Computed properties of ZnIn2S2Se2 (C2)

The starting structure is a calculated one from the Open Quantum Materials Database.

Method
Our DFT code relaxed the cell in HSE06, with our DFT code's soft PAW datasets, plane waves to 420 eV, Gaussian smearing of 0.1 eV. That geometry also served for PBEsol+U (VASP; U = 5 eV on Zn d). A copy was also relaxed with r2SCAN (our DFT code) and the machine-learned potential SevenNet-0.

Computing times, on virtual CPUs of a shared AMD EPYC server
Method | k-points | One run
HSE06 (our DFT code) | 8×8×10 | 93 s on 16 CPUs
HSE06 (VASP) | 3×3×3 | not given
r2SCAN (our DFT code) | 8×8×10 | 3.1 min on 2 CPUs
PBEsol+U (VASP) | 8×8×10 | not given
LAK (VASP) | 8×8×10 | not given
TASK (GPAW) | 8×8×10 | not given
B1WC (VASP) | 4×4×5 | not given
SevenNet-0 | n/a | under 1 s on 1 CPU
One run is the wall time to compute the 7-atom cell from scratch, at fixed geometry with those k-points, plus any analysis of its bands, orbitals and charges, which differs between methods. Semilocal runs correct the energies, forces and stresses of HSE06 (VASP) for a coarse k-mesh, and a single run's time leaves them out.

The formation energy's elemental references include the S8 molecule.

Structure
The crystal is monoclinic (C2). Its primitive cell in extended XYZ format, in Å:
7
Lattice="3.9606 -5.7124 -0.0123 3.9606 5.7124 -0.0123 -3.9453 0 4.0604" pbc="T T T"
S 2.056 -1.387 3.993
S 1.92 -1.387 0.043
Zn 3.961 5.707 -0.012
Se -0.173 1.539 1.944
Se 4.149 1.539 2.092
In 3.961 0.036 -0.012
In 1.988 2.953 2.018

Zn has 2 S at 2.37 and 2 Se at 2.49 Å; In has 2 S at 2.49 and 2 Se at 2.58 to 2.59 Å.

Properties
Property | Method and value
Band gap (eV) | HSE06 gives 2.15, r2SCAN gives 1.65, PBEsol+U gives 1.18
Formation energy (eV/atom) | HSE06 gives −0.747, r2SCAN gives −0.791, SevenNet-0 gives −0.616
Volume per atom (Å³) | HSE06 gives 26.17, r2SCAN gives 25.86, SevenNet-0 gives 27.00
Bulk modulus (GPa) | SevenNet-0 gives 29
Harmonic-mean electron mass (m_e) | r2SCAN gives 0.180, PBEsol+U gives 0.149
Harmonic-mean hole mass (m_e) | r2SCAN gives 0.37, PBEsol+U gives 0.32
Shear modulus (GPa) | SevenNet-0 gives 15

In HSE06 the gap is direct; the valence edge is mainly Se p and S p.

Stability
At 0 K, PBEsol in our DFT code finds no imaginary vibration at the zone centre.